Relaxed structures: TiCoSi

In TiCoSi, one Co atom in 9 was replaced by Fe or Ni. All runs used one cell of 27 atoms, in which the atoms and the lattice relaxed.

TiCoSi (P-62m), relaxed in r2SCAN+rVV10:
{"group": "P-62m", "cell": {"a": 5.958, "c": 3.698}, "sites": [["Co", "3f", 0, 0.2422, 0], ["Si", "1b", 0, 0, 0.5], ["Si", "2c", "1/3", "2/3", 0], ["Ti", "3g", 0, 0.5644, 0.5]]}

TiCoSi (P-62m), relaxed in HSE06:
{"group": "P-62m", "cell": {"a": 5.943, "c": 3.69}, "sites": [["Co", "3g", 0, 0.2421, 0.5], ["Si", "1a", 0, 0, 0], ["Si", "2d", "1/3", "2/3", 0.5], ["Ti", "3f", 0, 0.5641, 0]]}

TiCoSi (started in P-62m), relaxed in HSE12:
{"group": "P31m", "cell": {"a": 5.934, "c": 3.677}, "sites": [["Co", "3c", 0, 0.7579, 0.4999], ["Si", "1a", 0, 0, 0.9999], ["Si", "2b", "1/3", "2/3", 0.5001], ["Ti", "3c", 0, 0.4354, 0.0001]]}

Fe substituting for Co in TiCoSi (P-62m), 1 in 9, relaxed in r2SCAN:
27
Lattice="5.9729 0 3.7021 -2.9865 5.1766 3.7022 -2.9865 -5.1766 3.7022" pbc="T T T"
Co 0.716 -1.258 1.849
Co 0.716 1.258 1.849
Co -1.439 0 1.866
Ti -1.307 -2.249 3.687
Si 0.026 0 3.701
Ti 2.638 0 3.658
Ti -1.307 2.249 3.687
Si 2.985 -1.712 5.548
Co -1.445 0 5.532
Si 2.985 1.712 5.548
Si -0.015 -3.426 5.557
Si -2.985 -1.722 5.555
Co 0.721 -1.248 5.56
Co 0.721 1.248 5.56
Si -2.985 1.722 5.555
Si -0.015 3.426 5.557
Ti 1.686 -2.925 7.396
Ti -1.31 -2.254 7.427
Si -5.957 0 7.406
Ti -3.334 0 7.44
Si -0.016 0 7.404
Ti 2.586 0 7.413
Ti -1.31 2.254 7.427
Ti 1.686 2.925 7.396
Co 0.719 -1.257 9.252
Fe -1.456 0 9.262
Co 0.719 1.257 9.252

Fe substituting for Co in TiCoSi (P-62m), 1 in 9, relaxed in PBEsol:
27
Lattice="5.9569 0 3.6792 -2.9785 5.1621 3.6793 -2.9785 -5.1621 3.6793" pbc="T T T"
Co 0.714 -1.255 1.839
Co 0.714 1.255 1.839
Co -1.434 0 1.853
Ti 2.622 0 3.638
Ti -1.3 -2.238 3.665
Si 0.026 0 3.679
Ti -1.3 2.238 3.665
Si -0.016 -3.418 5.523
Si -2.977 -1.719 5.52
Si 2.978 -1.707 5.514
Co 0.719 -1.245 5.526
Co -1.443 0 5.496
Co 0.719 1.245 5.526
Si -2.977 1.719 5.52
Si 2.978 1.707 5.514
Si -0.016 3.418 5.523
Ti 1.685 -2.925 7.348
Ti 1.685 2.925 7.348
Ti -1.304 -2.243 7.383
Si -5.935 0 7.362
Ti -3.328 0 7.391
Si -0.018 0 7.355
Ti 2.571 0 7.368
Ti -1.304 2.243 7.383
Co 0.716 -1.252 9.193
Fe -1.449 0 9.208
Co 0.716 1.252 9.193

Fe substituting for Co in TiCoSi (P-62m), 1 in 9, relaxed in r2SCAN+rVV10:
27
Lattice="5.9614 0 3.694 -2.9808 5.166 3.6941 -2.9808 -5.166 3.6941" pbc="T T T"
Co 0.714 -1.256 1.845
Co 0.714 1.256 1.845
Co -1.435 0 1.861
Ti -1.304 -2.244 3.679
Si 0.026 0 3.693
Ti 2.631 0 3.652
Ti -1.304 2.244 3.679
Si -0.015 -3.419 5.545
Si -2.979 -1.719 5.542
Si 2.979 -1.709 5.535
Co 0.719 -1.245 5.548
Co -1.441 0 5.52
Co 0.719 1.245 5.548
Si -2.979 1.719 5.542
Si 2.979 1.709 5.535
Si -0.015 3.419 5.545
Ti 1.683 -2.92 7.38
Ti -1.307 -2.248 7.41
Si -5.945 0 7.39
Ti -3.33 0 7.423
Si -0.016 0 7.387
Ti 2.58 0 7.396
Ti -1.307 2.248 7.41
Ti 1.683 2.92 7.38
Co 0.718 -1.254 9.231
Fe -1.452 0 9.242
Co 0.718 1.254 9.231

Fe substituting for Co in TiCoSi (P-62m), 1 in 9, relaxed in HSE06:
27
Lattice="5.9501 0 3.682 -2.9752 5.1548 3.6822 -2.9752 -5.1548 3.6822" pbc="T T T"
Co 0.714 -1.255 1.835
Co 0.714 1.255 1.835
Co -1.432 0 1.866
Ti 2.648 0 3.624
Ti -1.306 -2.242 3.661
Si 0.035 0 3.679
Ti -1.306 2.242 3.661
Si -0.02 -3.399 5.528
Si -2.97 -1.71 5.527
Si 2.973 -1.703 5.516
Co 0.721 -1.242 5.532
Co -1.432 0 5.496
Co 0.721 1.242 5.532
Si -2.97 1.71 5.527
Si 2.973 1.703 5.516
Si -0.02 3.399 5.528
Ti 1.677 -2.905 7.362
Ti -1.311 -2.245 7.39
Si -5.944 0 7.362
Ti -3.32 0 7.419
Si -0.019 0 7.366
Ti 2.577 0 7.371
Ti -1.311 2.245 7.39
Ti 1.677 2.905 7.362
Co 0.72 -1.255 9.2
Fe -1.461 0 9.206
Co 0.72 1.255 9.2

Fe substituting for Co in TiCoSi (P-62m), 1 in 9, relaxed in HSE12:
27
Lattice="5.9443 0 3.6684 -2.9722 5.1473 3.6685 -2.9722 -5.1473 3.6685" pbc="T T T"
Co 0.713 -1.254 1.827
Co 0.713 1.254 1.827
Co -1.429 0 1.862
Ti -1.304 -2.235 3.642
Ti 2.647 0 3.605
Ti -1.304 2.235 3.642
Si 0.04 0 3.664
Si -0.024 -3.388 5.509
Si -2.965 -1.704 5.505
Si 2.969 -1.7 5.496
Co 0.722 -1.239 5.513
Co -1.425 0 5.471
Co 0.722 1.239 5.513
Si -2.965 1.704 5.505
Si 2.969 1.7 5.496
Si -0.024 3.388 5.509
Ti 1.677 -2.904 7.337
Si -5.938 0 7.332
Si -0.023 0 7.341
Ti 2.565 0 7.342
Ti 1.677 2.904 7.337
Ti -1.312 -2.238 7.366
Ti -3.316 0 7.4
Ti -1.312 2.238 7.366
Co 0.723 -1.255 9.165
Fe -1.465 0 9.173
Co 0.723 1.255 9.165

Ni substituting for Co in TiCoSi (P-62m), 1 in 9, relaxed in r2SCAN:
27
Lattice="5.9891 0 3.7002 -2.9944 5.1714 3.6999 -2.9944 -5.1714 3.6999" pbc="T T T"
Co -1.462 0 1.824
Co 0.732 -1.256 1.858
Co 0.732 1.256 1.858
Ti -1.303 -2.262 3.703
Si -0.035 0 3.696
Ti 2.564 0 3.732
Ti -1.303 2.262 3.703
Si -2.992 -1.719 5.548
Co 0.725 -1.251 5.538
Co 0.725 1.251 5.538
Si -2.992 1.719 5.548
Si 0.005 -3.451 5.551
Si 2.985 -1.738 5.554
Co -1.445 0 5.578
Si 2.985 1.738 5.554
Si 0.005 3.451 5.551
Ti 1.687 -2.918 7.421
Ti -1.299 -2.243 7.379
Si -5.983 0 7.402
Ti -3.409 0 7.382
Si 0.037 0 7.399
Ti 2.633 0 7.388
Ti -1.299 2.243 7.379
Ti 1.687 2.918 7.421
Co 0.741 -1.261 9.249
Ni -1.447 0 9.248
Co 0.741 1.261 9.249

Ni substituting for Co in TiCoSi (P-62m), 1 in 9, relaxed in PBEsol:
27
Lattice="5.9733 0 3.677 -2.9865 5.1587 3.6767 -2.9865 -5.1587 3.6767" pbc="T T T"
Co 0.729 -1.251 1.847
Co -1.458 0 1.809
Co 0.729 1.251 1.847
Ti -1.296 -2.252 3.678
Si -0.04 0 3.672
Ti 2.546 0 3.707
Ti -1.296 2.252 3.678
Si 0.004 -3.441 5.517
Si -2.982 -1.714 5.513
Si 2.977 -1.733 5.518
Co 0.723 -1.247 5.503
Co -1.439 0 5.545
Co 0.723 1.247 5.503
Si -2.982 1.714 5.513
Si 2.977 1.733 5.518
Si 0.004 3.441 5.517
Ti -1.291 -2.229 7.335
Ti -3.408 0 7.339
Ti 2.622 0 7.342
Ti -1.291 2.229 7.335
Ti 1.687 -2.917 7.374
Si -5.967 0 7.354
Si 0.039 0 7.354
Ti 1.687 2.917 7.374
Co 0.739 -1.256 9.191
Ni -1.443 0 9.19
Co 0.739 1.256 9.191

Ni substituting for Co in TiCoSi (P-62m), 1 in 9, relaxed in r2SCAN+rVV10:
27
Lattice="5.9766 0 3.6928 -2.9881 5.1612 3.6925 -2.9881 -5.1612 3.6925" pbc="T T T"
Co -1.458 0 1.819
Co 0.73 -1.253 1.855
Co 0.73 1.253 1.855
Ti -1.299 -2.257 3.695
Si -0.036 0 3.689
Ti 2.557 0 3.725
Ti -1.299 2.257 3.695
Si 0.005 -3.445 5.54
Si -2.986 -1.715 5.537
Si 2.979 -1.735 5.543
Co 0.723 -1.249 5.527
Co 0.723 1.249 5.527
Si -2.986 1.715 5.537
Si 2.979 1.735 5.543
Si 0.005 3.445 5.54
Co -1.442 0 5.567
Ti 1.684 -2.915 7.405
Ti -1.295 -2.238 7.365
Si -5.968 0 7.387
Ti -3.401 0 7.368
Si 0.036 0 7.384
Ti 2.627 0 7.373
Ti -1.295 2.238 7.365
Ti 1.684 2.915 7.405
Co 0.739 -1.257 9.23
Ni -1.443 0 9.231
Co 0.739 1.257 9.23

Ni substituting for Co in TiCoSi (P-62m), 1 in 9, relaxed in HSE06:
27
Lattice="5.9516 0 3.6955 -2.9759 5.1453 3.6956 -2.9759 -5.1453 3.6956" pbc="T T T"
Si -0.001 0 0.017
Co -1.45 0 1.83
Co 0.724 -1.245 1.857
Co 0.724 1.245 1.857
Ti -1.288 -2.243 3.703
Si -0.027 0 3.697
Ti 2.548 0 3.734
Ti -1.288 2.243 3.703
Si 0.003 -3.442 5.541
Si -2.976 -1.716 5.541
Si 2.972 -1.727 5.548
Co 0.721 -1.249 5.53
Co 0.721 1.249 5.53
Si -2.976 1.716 5.541
Si 2.972 1.727 5.548
Si 0.003 3.442 5.541
Co -1.441 0 5.571
Ti 1.678 -2.902 7.403
Ti -1.286 -2.234 7.371
Ti -3.399 0 7.36
Si 0.038 0 7.374
Ti 2.614 0 7.384
Ti -1.286 2.234 7.371
Ti 1.678 2.902 7.403
Co 0.725 -1.24 9.241
Ni -1.432 0 9.235
Co 0.725 1.24 9.241

Ni substituting for Co in TiCoSi (P-62m), 1 in 9, relaxed in HSE12:
27
Lattice="5.9376 0 3.6849 -2.969 5.1377 3.6852 -2.969 -5.1377 3.6852" pbc="T T T"
Si 0.007 0 0.022
Co -1.445 0 1.823
Co 0.721 -1.243 1.856
Co 0.721 1.243 1.856
Ti -1.283 -2.238 3.693
Si -0.03 0 3.688
Ti 2.534 0 3.721
Ti -1.283 2.238 3.693
Si 0.004 -3.438 5.525
Si -2.97 -1.715 5.525
Si 2.967 -1.722 5.531
Co 0.719 -1.248 5.515
Co 0.719 1.248 5.515
Si -2.97 1.715 5.525
Si 2.967 1.722 5.531
Si 0.004 3.438 5.525
Co -1.441 0 5.553
Ti -3.388 0 7.338
Si 0.033 0 7.348
Ti 1.679 -2.903 7.379
Ti -1.28 -2.232 7.351
Ti 2.602 0 7.365
Ti -1.28 2.232 7.351
Ti 1.679 2.903 7.379
Co 0.718 -1.233 9.213
Ni -1.428 0 9.213
Co 0.718 1.233 9.213
